Relaxed structures: BiSbSe3

A second layer was laid on a sheet of BiSbSe3, in different stackings. The atoms and the in-plane lattice relaxed, and the threefold axis kept the layers from sliding.

A sheet of BiSbSe3, two layers, parallel, Se over Sb, relaxed in PBE+D3(BJ) (GPAW):
10
Lattice="4.0614 0 0 -2.0307 3.5173 0 0 0 29.9488" pbc="T T F"
Se 0 0 6.601
Bi 2.031 1.172 8.217
Se 0 2.345 10.184
Sb 0 0 12.027
Se 2.031 1.172 13.561
Se 0 0 16.386
Bi 2.031 1.172 18.006
Se 0 2.345 19.964
Sb 0 0 21.816
Se 2.031 1.172 23.347

A sheet of BiSbSe3, two layers, turned 180°, Se over Sb, relaxed in PBE+D3(BJ) (GPAW):
10
Lattice="4.0622 0 0 -2.0311 3.518 0 0 0 29.9488" pbc="T T F"
Se 0 0 6.682
Bi 2.031 1.173 8.298
Se 0 2.345 10.265
Sb 0 0 12.109
Se 2.031 1.173 13.645
Se 0 0 16.299
Bi 0 2.345 17.921
Se 2.031 1.173 19.884
Sb 0 0 21.736
Se 0 2.345 23.268
